Relaxed structures from a DFT study of interstitial P in WS2 (P63/mmc)

They can include metastable forms and reference structures, such as a clean host or a free molecule. Learned potentials proposed many of the starting structures, and made any amorphous part.

A periodic cell (PS36W18, charge -3), relaxed in r2SCAN+rVV10:
55
Lattice="9.5115 0 0 4.7557 8.2372 0 0 0 12.4942" pbc="T T T"
P 4.748 8.225 0.003
S 4.749 6.467 1.634
S 1.577 0.915 1.671
S 4.76 0.942 1.686
S 7.94 0.906 1.67
S 3.196 3.663 1.691
S 6.327 3.658 1.696
S 9.516 3.652 1.677
S 7.921 6.413 1.672
S 11.104 6.414 1.68
W 7.917 4.566 3.233
W 11.105 4.559 3.231
W 9.502 7.343 3.225
W 3.163 1.831 3.285
W 6.34 1.839 3.294
W 9.509 1.82 3.259
W 4.765 4.581 3.297
W 6.324 7.325 3.25
W 12.693 7.326 3.255
S 1.579 0.91 4.825
S 4.754 0.915 4.821
S 7.932 0.915 4.824
S 3.17 3.669 4.819
S 6.356 3.671 4.824
S 9.516 3.677 4.797
S 4.758 6.42 4.825
S 7.941 6.404 4.785
S 11.076 6.4 4.786
S 3.19 1.836 7.701
S 6.326 1.831 7.703
S 9.508 1.817 7.666
S 4.751 4.56 7.692
S 7.911 4.567 7.666
S 11.097 4.568 7.669
S 6.333 7.319 7.662
S 9.513 7.319 7.666
S 12.688 7.326 7.659
W 1.576 0.908 9.232
W 7.939 0.906 9.237
W 9.504 3.66 9.197
W 4.754 6.416 9.23
W 7.925 6.4 9.196
W 11.107 6.408 9.2
W 4.764 0.891 9.261
W 3.161 3.678 9.256
W 6.349 3.671 9.256
S 3.163 1.822 10.807
S 6.345 1.822 10.814
S 9.516 1.793 10.828
S 4.751 4.583 10.811
S 7.937 4.582 10.793
S 11.073 4.579 10.798
S 6.327 7.329 10.817
S 9.509 7.294 10.802
S 12.696 7.326 10.828

A periodic cell (PS36W18, charge -1), relaxed in r2SCAN+rVV10:
55
Lattice="9.5115 0 0 4.7557 8.2372 0 0 0 12.4942" pbc="T T T"
S 1.595 0.904 1.403
S 4.755 0.896 1.411
S 7.917 0.902 1.404
S 3.182 3.661 1.419
S 6.33 3.659 1.419
S 9.513 3.662 1.403
S 4.754 6.388 1.419
S 7.936 6.403 1.411
S 11.085 6.403 1.413
W 3.18 1.821 2.959
W 6.324 1.818 2.96
W 9.507 1.818 2.951
W 4.754 4.565 2.987
W 7.918 4.578 2.957
W 11.099 4.575 2.959
W 6.347 7.297 2.957
W 9.506 7.31 2.985
W 12.671 7.298 2.96
S 1.627 0.88 4.466
S 4.756 0.91 4.542
S 7.889 0.884 4.472
S 3.165 3.65 4.542
S 6.349 3.647 4.541
S 9.51 3.702 4.468
S 4.756 6.406 4.54
S 7.922 6.395 4.54
S 11.098 6.397 4.542
S 9.538 1.846 6.414
S 3.141 1.812 8.011
S 6.363 1.808 8.008
S 4.756 4.579 7.978
S 7.948 4.564 8.01
S 11.066 4.563 8.012
S 9.502 7.317 7.998
S 6.34 7.352 8.009
S 12.674 7.353 8.007
P 9.515 1.838 8.304
W 3.176 3.665 9.544
W 6.343 3.659 9.546
W 4.754 6.416 9.546
W 4.756 0.93 9.556
W 7.907 6.399 9.56
W 11.111 6.404 9.556
W 1.652 0.879 9.658
W 7.867 0.883 9.652
W 9.51 3.746 9.657
S 3.219 1.864 11.145
S 6.292 1.856 11.144
S 4.756 4.578 11.087
S 7.866 4.598 11.145
S 11.152 4.601 11.144
S 6.331 7.265 11.146
S 9.506 7.317 11.097
S 12.681 7.269 11.143
S 9.509 1.833 11.164

A periodic cell (PS36W18, charge +1), relaxed in r2SCAN+rVV10:
55
Lattice="9.5115 0 0 4.7557 8.2372 0 0 0 12.4942" pbc="T T T"
S 9.511 3.664 1.429
S 1.594 0.906 1.466
S 4.755 0.907 1.485
S 7.918 0.904 1.467
S 3.194 3.645 1.459
S 6.318 3.643 1.458
S 4.756 6.398 1.483
S 7.922 6.427 1.456
S 11.103 6.425 1.457
W 3.165 1.821 3.036
W 6.337 1.819 3.036
W 9.507 1.818 2.998
W 4.753 4.562 3.036
W 7.893 4.589 2.975
W 11.122 4.587 2.976
W 6.337 7.316 3.033
W 9.508 7.309 3.033
W 12.68 7.313 3.034
S 9.51 3.72 4.421
S 1.577 0.915 4.585
S 4.756 0.906 4.599
S 7.935 0.912 4.584
S 3.162 3.661 4.586
S 6.353 3.659 4.586
S 4.758 6.399 4.599
S 7.922 6.395 4.584
S 11.101 6.394 4.585
S 9.507 2.821 6.787
S 4.756 4.554 7.938
S 7.836 4.647 7.932
S 11.182 4.65 7.943
S 6.349 7.27 7.949
S 3.168 1.79 7.953
S 6.332 1.783 7.953
S 9.509 7.302 7.961
S 12.672 7.28 7.958
P 9.513 1.463 8.158
W 9.514 3.641 9.382
W 4.75 0.902 9.522
W 3.181 3.635 9.493
W 6.34 3.627 9.491
W 4.759 6.38 9.521
W 7.915 6.39 9.526
W 11.11 6.397 9.531
W 1.681 0.816 9.579
W 7.836 0.833 9.584
S 9.515 1.812 11.037
S 7.956 4.514 11.016
S 11.064 4.516 11.018
S 3.196 1.839 11.104
S 6.3 1.834 11.106
S 4.76 4.538 11.054
S 6.342 7.235 11.121
S 12.683 7.248 11.12
S 9.506 7.292 11.083

A periodic cell (PS36W18, charge +1, atomic moments summing to 1.7 μB), relaxed in r2SCAN+rVV10:
55
Lattice="9.5115 0 0 4.7557 8.2372 0 0 0 12.4942" pbc="T T T"
S 1.594 0.907 1.414
S 4.754 0.903 1.429
S 7.92 0.904 1.414
S 3.187 3.653 1.422
S 6.332 3.651 1.422
S 9.514 3.665 1.407
S 4.758 6.387 1.422
S 7.933 6.409 1.415
S 11.089 6.408 1.415
W 3.172 1.823 2.972
W 6.327 1.82 2.97
W 9.506 1.819 2.95
W 4.754 4.561 2.987
W 7.905 4.582 2.953
W 11.112 4.577 2.952
W 6.342 7.298 2.96
W 9.506 7.309 2.985
W 12.674 7.295 2.959
S 9.511 3.717 4.445
S 1.605 0.878 4.483
S 4.754 0.911 4.546
S 7.902 0.876 4.483
S 3.167 3.656 4.545
S 6.349 3.653 4.544
S 4.756 6.4 4.54
S 7.92 6.4 4.539
S 11.102 6.399 4.538
S 9.512 2.068 6.394
S 3.153 1.811 8.009
S 6.351 1.808 8.01
S 4.756 4.567 7.989
S 7.94 4.567 8.011
S 11.077 4.568 8.014
S 6.346 7.328 8.005
S 9.505 7.308 7.999
S 12.673 7.333 8.006
P 9.516 1.784 8.286
W 1.667 0.875 9.643
W 4.756 0.917 9.56
W 7.855 0.88 9.641
W 3.17 3.657 9.553
W 6.349 3.653 9.555
W 9.515 3.73 9.638
W 4.758 6.408 9.55
W 7.915 6.396 9.564
W 11.108 6.401 9.562
S 6.293 1.846 11.142
S 9.51 1.82 11.138
S 3.213 1.853 11.144
S 4.755 4.571 11.087
S 7.886 4.586 11.141
S 11.133 4.59 11.141
S 6.334 7.264 11.139
S 9.506 7.311 11.101
S 12.68 7.269 11.137

A periodic cell (PS36W18, charge -2, atomic moments summing to 0.7 μB), relaxed in r2SCAN+rVV10:
55
Lattice="9.5115 0 0 4.7557 8.2372 0 0 0 12.4942" pbc="T T T"
P 4.75 8.226 0.002
S 4.754 6.456 1.646
S 1.602 0.931 1.696
S 4.755 0.939 1.683
S 7.95 0.906 1.66
S 3.186 3.659 1.683
S 6.325 3.654 1.68
S 9.512 3.652 1.671
S 7.918 6.413 1.667
S 11.095 6.41 1.669
W 7.913 4.567 3.221
W 11.097 4.563 3.226
W 6.339 7.336 3.248
W 9.499 7.333 3.223
W 12.683 7.326 3.237
W 3.174 1.839 3.289
W 6.341 1.834 3.274
W 9.521 1.825 3.255
W 4.758 4.577 3.273
S 1.587 0.916 4.828
S 4.764 0.907 4.816
S 7.933 0.913 4.808
S 3.165 3.682 4.814
S 6.343 3.665 4.805
S 9.508 3.677 4.79
S 4.756 6.42 4.803
S 7.936 6.4 4.783
S 11.077 6.4 4.781
S 3.189 1.836 7.707
S 6.331 1.837 7.705
S 9.51 1.818 7.685
S 4.758 4.56 7.698
S 7.923 4.572 7.683
S 11.101 4.556 7.673
S 6.333 7.324 7.68
S 9.503 7.329 7.671
S 12.68 7.322 7.658
W 7.928 0.9 9.24
W 9.51 3.661 9.217
W 4.745 6.413 9.233
W 7.926 6.404 9.214
W 11.094 6.399 9.197
W 1.584 0.911 9.251
W 4.767 0.903 9.264
W 3.17 3.674 9.262
W 6.354 3.67 9.267
S 3.172 1.827 10.819
S 6.348 1.824 10.82
S 9.512 1.791 10.833
S 4.755 4.585 10.817
S 7.941 4.584 10.808
S 11.082 4.58 10.804
S 6.318 7.329 10.826
S 9.513 7.298 10.805
S 12.667 7.307 10.794

A periodic cell (PS36W18, atomic moments summing to 0.8 μB), relaxed in r2SCAN+rVV10:
55
Lattice="9.5115 0 0 4.7557 8.2372 0 0 0 12.4942" pbc="T T T"
S 1.598 0.904 1.417
S 4.755 0.896 1.43
S 7.918 0.901 1.414
S 3.182 3.659 1.433
S 6.33 3.658 1.428
S 9.515 3.665 1.419
S 4.753 6.387 1.429
S 7.937 6.405 1.422
S 11.087 6.4 1.431
W 3.181 1.828 2.978
W 6.327 1.819 2.973
W 9.504 1.816 2.958
W 4.753 4.565 3.002
W 7.911 4.582 2.968
W 11.106 4.572 2.979
W 6.343 7.291 2.969
W 9.508 7.309 3.001
W 12.673 7.3 2.975
S 1.619 0.872 4.47
S 7.897 0.889 4.49
S 9.497 3.705 4.478
S 4.761 0.913 4.554
S 3.171 3.654 4.561
S 6.348 3.651 4.551
S 4.757 6.404 4.552
S 7.922 6.396 4.552
S 11.104 6.398 4.556
S 9.718 1.924 6.39
S 3.15 1.812 8.002
S 6.346 1.81 7.99
S 4.743 4.574 7.975
S 7.93 4.571 7.996
S 11.073 4.572 8
S 6.336 7.341 8
S 9.495 7.315 7.987
S 12.667 7.34 7.991
P 9.489 1.816 8.284
W 4.75 0.923 9.549
W 3.163 3.658 9.542
W 6.334 3.654 9.536
W 4.747 6.415 9.539
W 7.905 6.399 9.55
W 11.098 6.403 9.548
W 1.654 0.884 9.635
W 7.852 0.874 9.627
W 9.516 3.744 9.627
S 9.501 1.831 11.137
S 3.207 1.854 11.142
S 6.29 1.852 11.133
S 4.75 4.576 11.08
S 7.873 4.59 11.127
S 11.132 4.597 11.137
S 6.329 7.271 11.134
S 9.5 7.315 11.092
S 12.672 7.269 11.134

A periodic cell (PS36W18, charge +1), relaxed in r2SCAN+rVV10:
55
Lattice="9.5115 0 0 4.7557 8.2372 0 0 0 12.4942" pbc="T T T"
S 7.676 6.319 0.138
S 4.738 0.849 1.748
S 7.904 0.876 1.749
S 3.15 3.621 1.742
S 1.555 0.859 1.759
S 6.335 3.619 1.759
S 9.46 3.621 1.762
S 4.734 6.371 1.768
S 11.053 6.375 1.756
P 7.931 6.347 2.029
W 3.151 1.781 3.298
W 6.3 1.785 3.31
W 9.497 1.789 3.313
W 4.738 4.522 3.309
W 11.056 4.531 3.302
W 12.65 7.271 3.313
W 7.886 4.445 3.396
W 6.234 7.295 3.385
W 9.549 7.307 3.386
S 3.139 3.617 4.835
S 1.568 0.909 4.876
S 4.728 0.915 4.886
S 7.899 0.875 4.851
S 6.269 3.591 4.903
S 9.528 3.589 4.892
S 4.687 6.34 4.894
S 11.11 6.338 4.89
S 7.897 6.365 4.887
S 3.18 1.839 7.665
S 6.353 1.828 7.679
S 9.5 1.832 7.662
S 4.754 4.562 7.673
S 7.926 4.567 7.657
S 11.109 4.571 7.671
S 6.332 7.323 7.654
S 9.524 7.325 7.655
S 12.687 7.33 7.669
W 1.581 0.942 9.195
W 4.77 0.927 9.211
W 7.935 0.919 9.235
W 3.181 3.664 9.231
W 6.34 3.665 9.221
W 9.528 3.657 9.209
W 4.75 6.407 9.206
W 7.939 6.415 9.193
W 11.113 6.411 9.21
S 7.945 4.545 10.716
S 9.543 7.334 10.732
S 6.297 7.371 10.701
S 3.168 1.826 10.783
S 6.339 1.829 10.791
S 9.52 1.835 10.785
S 4.755 4.583 10.793
S 11.099 4.578 10.785
S 12.685 7.314 10.789

A periodic cell (PS76W38, atomic moments summing to 0.8 μB), relaxed in r2SCAN+rVV10:
115
Lattice="-11.0967 -8.2372 0 -12.6819 5.4914 0 -6.341 0 -12.4942" pbc="T T T"
S -15.825 -7.339 -10.927
S -20.637 -4.566 -10.894
S -17.435 -4.552 -10.924
S -14.238 -4.563 -10.893
S -9.532 -1.856 -10.866
S -25.328 -1.838 -10.866
S -19.029 -1.795 -10.875
S -15.84 -1.803 -10.866
S -11.123 0.902 -10.865
S -7.943 0.898 -10.927
S -19.027 3.624 -10.9
S -15.819 3.63 -10.873
S -23.776 -4.582 -10.845
S -22.191 -1.821 -10.842
S -12.68 -1.832 -10.841
S -23.771 0.912 -10.841
S -20.614 0.911 -10.845
S -17.431 0.911 -10.848
S -14.26 0.91 -10.839
W -17.438 -6.414 -9.396
W -14.246 -6.401 -9.351
W -19.043 -3.645 -9.361
W -7.929 -0.932 -9.352
W -9.521 1.828 -9.352
W -17.43 4.543 -9.365
W -25.358 -3.665 -9.295
W -22.194 -3.66 -9.294
W -15.833 -3.652 -9.35
W -12.676 -3.663 -9.289
W -23.771 -0.915 -9.281
W -20.606 -0.912 -9.285
W -17.436 -0.918 -9.295
W -14.261 -0.915 -9.281
W -11.093 -0.919 -9.291
W -22.192 1.827 -9.282
W -19.022 1.824 -9.297
W -15.846 1.822 -9.286
W -12.68 1.828 -9.282
S -15.82 -7.364 -7.873
S -17.453 -4.539 -7.871
S -20.59 -4.587 -7.767
S -14.281 -4.589 -7.76
S -7.94 0.902 -7.846
S -19.018 3.675 -7.769
S -11.096 -4.575 -7.717
S -15.851 -1.85 -7.743
S -25.377 -1.826 -7.744
S -22.187 -1.836 -7.72
S -19.02 -1.848 -7.746
S -12.673 -1.834 -7.72
S -9.49 -1.819 -7.741
S -20.6 0.918 -7.721
S -17.438 0.91 -7.728
S -14.263 0.913 -7.715
S -11.073 0.922 -7.741
S -15.863 3.666 -7.749
S -12.679 3.664 -7.724
S -17.186 -6.271 -5.973
S -11.116 -6.41 -4.504
S -22.18 -3.672 -4.49
S -12.716 -3.672 -4.484
S -9.521 -3.648 -4.51
S -20.603 -0.918 -4.507
S -17.442 -0.927 -4.482
S -14.282 -0.923 -4.502
S -11.094 -0.908 -4.492
S -15.865 1.844 -4.505
S -12.681 1.832 -4.508
S -19.027 1.858 -4.491
S -14.286 4.587 -4.483
S -14.3 -6.418 -4.407
S -18.995 -3.682 -4.417
S -15.885 -3.676 -4.409
S -7.923 -0.875 -4.432
S -4.765 -0.873 -4.417
S -9.482 1.824 -4.431
P -6.361 1.824 -4.087
W -7.936 -4.573 -2.951
W -14.275 0.918 -2.952
W -12.673 -7.315 -2.904
W -20.621 -4.571 -2.887
W -14.27 -4.571 -2.873
W -11.1 -4.575 -2.947
W -22.196 -1.824 -2.948
W -19.039 -1.82 -2.911
W -15.846 -1.817 -2.904
W -12.688 -1.824 -2.94
W -9.519 -1.838 -2.92
W -6.349 -1.833 -2.888
W -17.442 0.918 -2.94
W -11.114 0.922 -2.92
W -15.857 3.65 -2.91
W -12.691 3.662 -2.942
W -17.434 -4.483 -2.755
W -8.016 0.872 -2.77
W -4.679 0.882 -2.754
S -11.076 -6.396 -1.378
S -9.521 -3.676 -1.383
S -6.351 -3.689 -1.373
S -22.226 -3.641 -1.374
S -12.657 -3.641 -1.368
S -20.63 -0.895 -1.381
S -17.445 -0.894 -1.365
S -14.254 -0.891 -1.375
S -11.113 -0.918 -1.373
S -15.852 1.81 -1.377
S -12.709 1.835 -1.383
S -14.259 4.565 -1.365
S -14.191 -6.379 -1.275
S -19.091 -3.602 -1.288
S -15.797 -3.597 -1.274
S -7.95 -0.996 -1.292
S -4.746 -0.995 -1.287
S -9.602 1.86 -1.292
S -6.352 1.831 -1.245

A periodic cell (PS76W38, charge -1), relaxed in r2SCAN+rVV10:
115
Lattice="-11.0967 -8.2372 0 -12.6819 5.4914 0 -6.341 0 -12.4942" pbc="T T T"
S -15.828 -7.338 -10.932
S -20.638 -4.563 -10.887
S -17.438 -4.553 -10.933
S -14.237 -4.563 -10.892
S -9.539 -1.861 -10.86
S -25.324 -1.842 -10.863
S -19.033 -1.794 -10.867
S -15.846 -1.795 -10.864
S -11.132 0.899 -10.858
S -7.947 0.897 -10.927
S -19.024 3.624 -10.891
S -15.822 3.631 -10.861
S -23.778 -4.583 -10.833
S -22.193 -1.822 -10.831
S -12.685 -1.832 -10.833
S -23.772 0.909 -10.833
S -20.616 0.91 -10.834
S -17.436 0.915 -10.836
S -14.267 0.912 -10.826
W -17.437 -6.41 -9.395
W -14.249 -6.41 -9.357
W -19.032 -3.647 -9.359
W -15.844 -3.649 -9.359
W -7.934 -0.934 -9.353
W -9.527 1.826 -9.353
W -17.428 4.557 -9.358
W -25.361 -3.664 -9.286
W -22.194 -3.661 -9.284
W -12.681 -3.665 -9.285
W -23.774 -0.917 -9.271
W -20.609 -0.913 -9.274
W -17.439 -0.916 -9.288
W -14.267 -0.916 -9.273
W -11.099 -0.921 -9.284
W -22.196 1.824 -9.272
W -19.025 1.826 -9.286
W -15.852 1.824 -9.273
W -12.685 1.827 -9.271
S -15.821 -7.343 -7.866
S -17.44 -4.543 -7.868
S -7.952 0.897 -7.86
S -20.583 -4.592 -7.764
S -14.293 -4.593 -7.766
S -19.021 3.686 -7.764
S -11.104 -4.577 -7.708
S -19.019 -1.855 -7.739
S -15.857 -1.857 -7.739
S -25.385 -1.824 -7.737
S -22.19 -1.838 -7.709
S -12.679 -1.838 -7.714
S -9.493 -1.82 -7.735
S -20.603 0.918 -7.709
S -17.443 0.91 -7.716
S -14.268 0.911 -7.703
S -11.075 0.92 -7.735
S -15.87 3.672 -7.738
S -12.68 3.664 -7.714
S -17.413 -6.398 -5.929
S -11.112 -6.405 -4.496
S -22.168 -3.671 -4.475
S -12.71 -3.665 -4.474
S -9.507 -3.636 -4.496
S -20.592 -0.919 -4.494
S -17.436 -0.93 -4.468
S -14.275 -0.922 -4.492
S -11.077 -0.896 -4.47
S -12.666 1.838 -4.493
S -19.017 1.868 -4.472
S -15.86 1.851 -4.492
S -14.286 4.594 -4.47
S -14.325 -6.416 -4.385
S -18.978 -3.695 -4.385
S -15.896 -3.695 -4.385
S -4.767 -0.851 -4.385
S -7.909 -0.849 -4.387
S -9.453 1.822 -4.387
P -6.338 1.836 -4.049
W -12.673 -7.305 -2.894
W -20.615 -4.564 -2.858
W -14.26 -4.563 -2.858
W -11.092 -4.568 -2.939
W -7.928 -4.571 -2.938
W -22.193 -1.818 -2.939
W -19.033 -1.821 -2.893
W -15.838 -1.82 -2.892
W -12.678 -1.818 -2.929
W -9.506 -1.833 -2.895
W -6.338 -1.83 -2.857
W -17.434 0.918 -2.927
W -14.266 0.923 -2.943
W -11.104 0.933 -2.895
W -15.854 3.656 -2.892
W -12.686 3.669 -2.93
W -17.436 -4.485 -2.705
W -7.998 0.881 -2.708
W -4.682 0.879 -2.705
S -11.072 -6.389 -1.371
S -9.513 -3.677 -1.37
S -6.342 -3.696 -1.357
S -22.228 -3.63 -1.358
S -12.643 -3.633 -1.358
S -20.627 -0.892 -1.369
S -17.435 -0.894 -1.353
S -14.246 -0.887 -1.366
S -11.108 -0.913 -1.355
S -15.843 1.81 -1.366
S -12.708 1.844 -1.368
S -14.254 4.575 -1.355
S -14.174 -6.365 -1.256
S -19.098 -3.59 -1.255
S -15.777 -3.588 -1.254
S -7.942 -1.004 -1.255
S -4.737 -1.007 -1.254
S -9.605 1.871 -1.256
S -6.341 1.837 -1.188

A periodic cell (PS76W38, charge +1), relaxed in r2SCAN+rVV10:
115
Lattice="-11.0967 -8.2372 0 -12.6819 5.4914 0 -6.341 0 -12.4942" pbc="T T T"
S -17.439 -4.557 -10.981
S -15.837 -7.333 -10.906
S -23.794 -4.572 -10.861
S -20.658 -4.578 -10.926
S -14.22 -4.58 -10.924
S -25.352 -1.836 -10.87
S -22.208 -1.818 -10.874
S -19.042 -1.768 -10.931
S -15.837 -1.769 -10.927
S -12.667 -1.818 -10.868
S -9.513 -1.83 -10.857
S -23.764 0.92 -10.861
S -20.615 0.94 -10.863
S -17.439 0.948 -10.872
S -14.263 0.939 -10.866
S -11.111 0.914 -10.869
S -7.941 0.903 -10.904
S -19.025 3.661 -10.867
S -15.847 3.666 -10.861
W -17.438 -6.393 -9.39
W -19.058 -3.622 -9.431
W -15.821 -3.623 -9.429
W -14.267 -6.397 -9.338
W -25.367 -3.655 -9.296
W -22.201 -3.653 -9.321
W -12.677 -3.654 -9.319
W -23.781 -0.909 -9.303
W -20.615 -0.899 -9.324
W -17.439 -0.9 -9.348
W -14.262 -0.898 -9.324
W -11.093 -0.907 -9.299
W -7.926 -0.908 -9.314
W -22.193 1.839 -9.292
W -19.025 1.84 -9.301
W -15.852 1.84 -9.3
W -12.682 1.84 -9.299
W -9.513 1.842 -9.34
W -17.438 4.582 -9.317
S -17.44 -4.477 -7.987
S -15.866 -7.294 -7.792
S -20.58 -4.554 -7.799
S -14.296 -4.555 -7.798
S -22.188 -1.827 -7.753
S -19.022 -1.838 -7.803
S -15.856 -1.838 -7.803
S -12.689 -1.826 -7.751
S -17.438 0.906 -7.753
S -7.912 0.947 -7.791
S -11.106 -4.57 -7.74
S -25.379 -1.813 -7.749
S -9.505 -1.815 -7.736
S -20.605 0.915 -7.74
S -14.267 0.917 -7.742
S -11.08 0.933 -7.749
S -19.022 3.676 -7.745
S -15.861 3.672 -7.739
S -12.675 3.672 -7.74
S -17.432 -5.44 -5.64
S -11.1 -6.418 -4.559
S -22.208 -3.668 -4.561
S -12.669 -3.668 -4.56
S -20.622 -0.895 -4.556
S -14.252 -0.901 -4.558
S -12.683 1.825 -4.552
S -14.268 -6.439 -4.528
S -9.515 -3.67 -4.55
S -19.122 -3.561 -4.549
S -15.755 -3.565 -4.55
S -7.943 -0.969 -4.506
S -4.735 -0.971 -4.504
S -17.439 -0.902 -4.549
S -11.092 -0.923 -4.541
S -19.022 1.83 -4.526
S -15.852 1.821 -4.541
S -9.512 1.803 -4.526
S -14.273 4.561 -4.539
P -6.339 1.463 -4.265
W -17.44 -4.575 -3.107
W -12.667 -7.328 -2.979
W -20.628 -4.581 -2.996
W -14.249 -4.586 -2.998
W -11.096 -4.59 -2.994
W -7.936 -4.582 -2.979
W -9.527 -1.865 -2.963
W -22.196 -1.832 -2.998
W -19.044 -1.799 -2.982
W -15.833 -1.801 -2.983
W -12.681 -1.833 -2.993
W -17.433 0.906 -2.975
W -14.263 0.91 -2.986
W -11.111 0.914 -2.977
W -15.835 3.625 -2.956
W -12.682 3.654 -2.99
W -6.34 -1.86 -2.939
W -8.04 0.824 -2.875
W -4.64 0.82 -2.875
S -19.003 -3.677 -1.48
S -15.874 -3.679 -1.483
S -14.203 -6.381 -1.378
S -11.083 -6.415 -1.429
S -22.196 -3.658 -1.434
S -12.681 -3.664 -1.436
S -9.53 -3.692 -1.415
S -6.343 -3.696 -1.405
S -7.948 -1.002 -1.354
S -20.624 -0.918 -1.421
S -17.438 -0.926 -1.416
S -14.255 -0.917 -1.423
S -11.115 -0.922 -1.421
S -15.84 1.799 -1.408
S -12.692 1.83 -1.423
S -6.341 1.83 -1.432
S -9.573 1.861 -1.376
S -14.245 4.568 -1.416
S -4.733 -1.002 -1.349

A periodic cell (PS36W18, charge +1), relaxed in HSE06:
55
Lattice="9.5115 0 0 4.7557 8.2372 0 0 0 12.4942" pbc="T T T"
S 9.511 3.663 1.44
S 1.592 0.906 1.479
S 4.754 0.906 1.497
S 7.919 0.904 1.48
S 3.195 3.644 1.471
S 6.317 3.641 1.471
S 4.756 6.397 1.496
S 7.92 6.427 1.468
S 11.103 6.425 1.468
W 3.163 1.82 3.035
W 6.336 1.818 3.035
W 9.505 1.82 2.999
W 4.752 4.561 3.034
W 7.895 4.587 2.974
W 11.118 4.584 2.975
W 6.336 7.317 3.033
W 9.507 7.307 3.031
W 12.679 7.313 3.033
S 9.509 3.721 4.421
S 1.575 0.916 4.574
S 4.755 0.904 4.583
S 7.935 0.913 4.573
S 3.161 3.661 4.571
S 6.353 3.659 4.571
S 4.757 6.398 4.584
S 7.921 6.393 4.568
S 11.101 6.391 4.569
S 9.505 2.817 6.805
S 7.834 4.647 7.941
S 3.168 1.79 7.968
S 6.333 1.783 7.968
S 4.757 4.556 7.952
S 11.185 4.651 7.951
S 6.35 7.272 7.966
S 9.51 7.302 7.975
S 12.671 7.282 7.975
P 9.514 1.462 8.165
W 9.516 3.646 9.373
W 4.752 0.903 9.523
W 3.183 3.637 9.493
W 6.341 3.629 9.492
W 4.76 6.382 9.523
W 7.917 6.388 9.526
W 11.11 6.394 9.532
W 1.682 0.816 9.583
W 7.838 0.833 9.588
S 9.515 1.816 11.02
S 4.761 4.539 11.042
S 7.957 4.513 11.003
S 11.064 4.516 11.005
S 3.198 1.841 11.091
S 6.299 1.836 11.093
S 6.344 7.233 11.109
S 12.683 7.246 11.108
S 9.506 7.292 11.07

A periodic cell (PS36W18, net moment 1 μB), relaxed in HSE06:
55
Lattice="9.5115 0 0 4.7557 8.2372 0 0 0 12.4942" pbc="T T T"
S 1.597 0.904 1.43
S 4.755 0.897 1.443
S 7.918 0.902 1.427
S 3.181 3.659 1.447
S 6.328 3.656 1.442
S 9.515 3.664 1.431
S 4.751 6.386 1.442
S 7.937 6.405 1.434
S 11.088 6.4 1.444
W 3.179 1.825 2.978
W 6.328 1.817 2.974
W 9.503 1.815 2.961
W 4.752 4.564 3.002
W 7.911 4.579 2.967
W 11.103 4.571 2.98
W 6.343 7.291 2.967
W 9.507 7.309 3
W 12.672 7.302 2.976
S 1.617 0.871 4.464
S 4.76 0.913 4.541
S 7.899 0.891 4.486
S 3.17 3.652 4.546
S 6.348 3.651 4.537
S 9.496 3.701 4.47
S 4.758 6.404 4.538
S 7.921 6.395 4.537
S 11.104 6.398 4.542
S 9.734 1.937 6.391
S 3.149 1.812 8.015
S 6.346 1.809 8.005
S 4.743 4.573 7.989
S 7.933 4.569 8.009
S 11.071 4.57 8.012
S 6.336 7.342 8.011
S 9.495 7.315 8.001
S 12.666 7.34 8.004
P 9.487 1.818 8.279
W 4.75 0.924 9.549
W 3.164 3.66 9.542
W 6.337 3.655 9.536
W 4.747 6.416 9.538
W 7.904 6.399 9.549
W 11.1 6.403 9.547
W 1.654 0.885 9.635
W 7.852 0.875 9.628
W 9.516 3.744 9.629
S 9.501 1.831 11.121
S 3.208 1.854 11.128
S 6.288 1.853 11.12
S 4.751 4.576 11.067
S 7.871 4.592 11.116
S 11.134 4.598 11.125
S 6.328 7.27 11.12
S 9.499 7.315 11.079
S 12.673 7.268 11.121

A periodic cell (PS36W18, charge -1), relaxed in HSE06:
55
Lattice="9.5115 0 0 4.7557 8.2372 0 0 0 12.4942" pbc="T T T"
S 1.593 0.904 1.413
S 4.754 0.895 1.423
S 7.917 0.902 1.414
S 3.183 3.661 1.431
S 6.329 3.658 1.431
S 9.512 3.661 1.413
S 4.754 6.387 1.431
S 7.935 6.402 1.422
S 11.085 6.402 1.425
W 3.177 1.819 2.956
W 6.324 1.816 2.957
W 9.506 1.817 2.95
W 4.753 4.565 2.985
W 7.918 4.575 2.954
W 11.096 4.573 2.956
W 6.345 7.299 2.954
W 9.505 7.309 2.981
W 12.669 7.299 2.957
S 1.625 0.881 4.456
S 4.755 0.91 4.525
S 7.889 0.884 4.462
S 3.165 3.649 4.525
S 6.35 3.647 4.523
S 9.51 3.7 4.458
S 4.755 6.407 4.523
S 7.92 6.394 4.523
S 11.099 6.396 4.524
S 9.538 1.845 6.411
S 3.138 1.811 8.027
S 6.367 1.808 8.024
S 4.756 4.58 7.996
S 7.953 4.562 8.027
S 11.064 4.561 8.028
S 9.502 7.317 8.015
S 6.339 7.357 8.026
S 12.676 7.358 8.023
P 9.516 1.836 8.296
W 3.176 3.666 9.547
W 6.345 3.66 9.548
W 4.755 6.418 9.549
W 4.758 0.931 9.557
W 7.907 6.4 9.562
W 11.112 6.404 9.558
W 1.653 0.881 9.666
W 7.87 0.886 9.659
W 9.512 3.743 9.665
S 3.222 1.867 11.134
S 6.29 1.859 11.133
S 4.757 4.579 11.075
S 7.865 4.6 11.134
S 11.155 4.602 11.133
S 6.332 7.262 11.136
S 9.506 7.318 11.083
S 12.681 7.267 11.133
S 9.51 1.833 11.153
